Relaxed structures: La6Ge3I5

One point defect at a time was put into La6Ge3I5: I vacancy (site 1 of 3); La vacancy (next to 4 Ge and 2 I). The perfect cell has 28 atoms. Its lattice was held, and the atoms relaxed.

A neutral I vacancy (site 1 of 3) in La6Ge3I5 (P-1), 28-atom cell, relaxed in r2SCAN:
{"group": "P-1", "cell": {"a": 8.929, "b": 10.03, "c": 12.162, "alpha": 85.14, "beta": 79.43, "gamma": 77.19}, "sites": [["Ge", "2i", 0.0637, 0.6191, 0.1256], ["Ge", "2i", 0.2504, 0.9999, 0.9998], ["Ge", "2i", 0.4358, 0.3799, 0.8775], ["I", "1h", 0.5, 0.5, 0.5], ["I", "2i", 0.1251, 0.7565, 0.7373], ["I", "2i", 0.1861, 0.8739, 0.3761], ["I", "2i", 0.3108, 0.1261, 0.6239], ["I", "2i", 0.3728, 0.2438, 0.2621], ["La", "2i", 0.0234, 0.0731, 0.8336], ["La", "2i", 0.1572, 0.3151, 0.0516], ["La", "2i", 0.2196, 0.4275, 0.7181], ["La", "2i", 0.292, 0.5725, 0.2818], ["La", "2i", 0.3398, 0.6865, 0.9492], ["La", "2i", 0.4761, 0.9292, 0.1661]]}

A neutral I vacancy (site 1 of 3) in La6Ge3I5 (P-1), 28-atom cell, relaxed in PBEsol:
{"group": "P-1", "cell": {"a": 8.79, "b": 9.849, "c": 11.901, "alpha": 85.08, "beta": 79.37, "gamma": 77.16}, "sites": [["Ge", "2i", 0.064, 0.619, 0.1249], ["Ge", "2i", 0.2507, 0.9999, 0.9998], ["Ge", "2i", 0.4359, 0.3807, 0.8766], ["I", "1h", 0.5, 0.5, 0.5], ["I", "2i", 0.1254, 0.7571, 0.7363], ["I", "2i", 0.1852, 0.8756, 0.3788], ["I", "2i", 0.3118, 0.1248, 0.6213], ["I", "2i", 0.3729, 0.2433, 0.2634], ["La", "2i", 0.0242, 0.0724, 0.8306], ["La", "2i", 0.1574, 0.3139, 0.0537], ["La", "2i", 0.2186, 0.4282, 0.7147], ["La", "2i", 0.2896, 0.572, 0.2854], ["La", "2i", 0.3408, 0.6874, 0.9468], ["La", "2i", 0.4752, 0.9293, 0.1696]]}

A neutral La vacancy (next to 4 Ge and 2 I) in La6Ge3I5 (P-1), 28-atom cell, relaxed in r2SCAN:
27
Lattice="-0.0036 -8.9294 0 9.7796 -2.2285 0.0318 0.5092 -2.2321 11.9444" pbc="T T T"
Ge 0.023 -4.456 0.015
La 3.113 -4.467 0.615
Ge 6.294 -8.926 1.53
Ge 6.12 -4.474 1.52
La 9.189 -4.443 2.043
La 9.237 -8.938 2.074
I 2.507 -2.261 3.097
I 2.527 -6.617 3.159
La 5.705 -6.729 3.446
La 5.693 -2.202 3.425
I 8.754 -11.172 4.517
I 8.744 -6.672 4.514
I 5.135 -8.964 5.955
I 5.206 -4.432 5.971
I 1.45 -6.706 7.509
I 1.509 -2.226 7.507
La 4.552 -6.704 8.421
La 4.539 -11.165 8.566
I 7.776 -11.143 8.879
I 7.792 -6.718 8.871
La 1.179 -8.943 9.999
La 1.145 -4.448 9.988
Ge 4.198 -8.852 10.381
Ge 4.176 -4.558 10.372
La 7.11 -4.443 11.344
La 7.158 -8.942 11.377
Ge 10.071 -4.465 11.932

A neutral La vacancy (next to 4 Ge and 2 I) in La6Ge3I5 (P-1), 28-atom cell, relaxed in PBEsol:
27
Lattice="-0.0042 -8.7897 -0.0003 9.6014 -2.1928 0.0346 0.5041 -2.1968 11.686" pbc="T T T"
Ge 0.028 -4.388 0.011
La 3.045 -4.392 0.643
Ge 6.156 -8.787 1.475
Ge 6.007 -4.398 1.483
La 9.021 -4.377 2.041
La 9.051 -8.796 2.06
I 2.456 -6.494 3.131
I 2.447 -2.242 3.085
La 5.588 -6.616 3.398
La 5.582 -2.173 3.388
I 8.6 -10.993 4.456
I 8.582 -6.572 4.45
I 5.038 -8.808 5.835
I 5.139 -4.377 5.854
I 1.42 -6.608 7.309
I 1.48 -2.192 7.304
La 4.466 -6.596 8.245
La 4.475 -10.989 8.322
I 7.656 -6.61 8.646
I 7.655 -10.967 8.657
La 1.15 -8.804 9.742
La 1.113 -4.385 9.724
Ge 4.136 -8.737 10.187
Ge 4.103 -4.458 10.178
La 7.057 -8.791 11.095
La 7.015 -4.377 11.063
Ge 9.919 -4.403 11.677
